Orthorhombic OsP4 from first principles

This crystal was built from FeP4 (C2221) by replacing Fe by Os.

How was it computed?
The geometry is from HSE06 (our DFT code, 420 eV cutoff) under symmetry constraints. Values from r2SCAN (our DFT code), the machine-learned potential SevenNet-0 and OFR2 (VASP) follow a separate relaxation.

Computing times, on virtual CPUs of a shared AMD EPYC server
Method | k-points | One run
HSE06 (our DFT code) | 5×5×4 | 66 s on 2 CPUs
r2SCAN (our DFT code) | 5×5×4 | 37 s on 1 CPU
OFR2 (VASP) | 5×5×4 | not given
LAK (VASP) | 5×5×4 | not given
DD-RSH-CAM (our DFT code) | 3×3×3 | 42 s on 1 CPU
SevenNet-0 | n/a | under 1 s on 1 CPU
One run is the wall time to compute the 10-atom cell from scratch, at fixed geometry with those k-points, plus any analysis of its bands, orbitals and charges, which differs between methods. One run of DD-RSH-CAM (our DFT code) leaves out the run for its permittivity.

Spin-orbit coupling is left out of the properties listed below, though the crystal holds Os. The formation energy's elemental references include orthorhombic P. OFR2 is an orbital-free form of r2SCAN, made for metals, which takes the density's Laplacian in place of the kinetic energy density. OFR2 typically makes a semiconductor's gap 1.0 eV too narrow.

Where are the atoms?
data_OsP4
_symmetry_space_group_name_H-M 'C2221'
_symmetry_Int_Tables_number 20
_cell_length_a 5.106
_cell_length_b 10.613
_cell_length_c 5.686
_cell_angle_alpha 90
_cell_angle_beta 90
_cell_angle_gamma 90
loop_
_atom_site_label
_atom_site_fract_x
_atom_site_fract_y
_atom_site_fract_z
P1 0.1766 0.1803 0.1411
P2 0.2037 0.4892 0.1937
Os1 0 0.1695 0.75

What does the calculation predict?
Band gap (eV): HSE06 gives 1.39, r2SCAN gives 0.86, OFR2 gives 0.73
Formation energy (eV/atom): HSE06 gives −0.485, r2SCAN gives −0.433, SevenNet-0 gives −0.437, OFR2 gives −0.395
Volume per atom (Å³): HSE06 gives 15.41, r2SCAN gives 15.63, SevenNet-0 gives 15.77, OFR2 gives 15.63
Bulk modulus (GPa): SevenNet-0 gives 158
Harmonic-mean electron mass (m_e): r2SCAN gives 0.340, OFR2 gives 0.346
Harmonic-mean hole mass (m_e): r2SCAN gives 0.37, OFR2 gives 0.38
Shear modulus (GPa): SevenNet-0 gives 35
Debye temperature from elasticity (K): SevenNet-0 gives 309

In HSE06 the gap is indirect. PBEsol in our DFT code disagrees on the shear modulus, giving 117 GPa.

What is known of its stability?
At 0 K, HSE06 finds no imaginary vibration at the zone centre.